Crystal record: Li2AgTaSe2S2 (Fmm2)

Li2AgTaSe2S2 was derived from Li2AgTaS4 (I-42m) by replacing 50% of the S by Se in an ordered pattern.

We optimised the atoms and lattice with plane-wave HSE06 in our DFT code, keeping the symmetry. For comparison we relaxed it with r2SCAN (our DFT code) and the machine-learned potential PET-MAD-S 1.6.

Computing times, on virtual CPUs of a shared Intel Xeon server
Method | k-points | One run
HSE06 (our DFT code) | 6×6×6 | 2.2 min on 6 CPUs
HSE06 (VASP) | 3×3×3 | not given
r2SCAN (our DFT code) | 6×6×6 | 2.6 min on 1 CPU
rSCAN (GPAW) | 6×6×6 | not given
MS1 (VASP) | 6×6×6 | not given
LC-ωPBE (VASP) | 3×3×3 | not given
PET-MAD-S 1.6 | n/a | under 1 s on 1 CPU
One run is the wall time to compute the 8-atom cell from scratch, at fixed geometry with those k-points, plus any analysis of its bands, orbitals and charges, which differs between methods. Semilocal runs correct the energies, forces and stresses of HSE06 (VASP) and LC-ωPBE (VASP) for a coarse k-mesh, and a single run's time leaves them out.

The formation energy's elemental references include the S8 molecule.

data_Li2AgTaSe2S2
_symmetry_space_group_name_H-M 'Fmm2'
_symmetry_Int_Tables_number 42
_cell_length_a 8.234
_cell_length_b 8.311
_cell_length_c 11.226
_cell_angle_alpha 90
_cell_angle_beta 90
_cell_angle_gamma 90
loop_
_atom_site_label
_atom_site_fract_x
_atom_site_fract_y
_atom_site_fract_z
Li1 0.25 0.25 0.2402
Se1 0 0.2316 0.3778
S1 0.2752 0 0.1241
Ag1 0 0 0.0106
Ta1 0 0 0.5055

Property | Method and value
Band gap (eV) | HSE06 gives 2.28, r2SCAN gives 1.64
Formation energy (eV/atom) | HSE06 gives −0.984, r2SCAN gives −1.022, PET-MAD-S 1.6 gives −1.025
Volume per atom (Å³) | HSE06 gives 24.01, r2SCAN gives 23.79, PET-MAD-S 1.6 gives 23.83
Bulk modulus (GPa) | PET-MAD-S 1.6 gives 35
Harmonic-mean electron mass (m_e) | r2SCAN gives 0.552

In HSE06 the gap is indirect. LC-ωPBE typically makes a semiconductor's gap 4.5 eV too wide. The hybrid LC-ωPBE in the program VASP disagrees on the band gap, giving 7.09 eV. Local-orbital LDA in the program SIESTA disagrees on the volume per atom, giving 22.09 Å³.

At 0 K, PBEsol in our DFT code finds no imaginary vibration at the zone centre.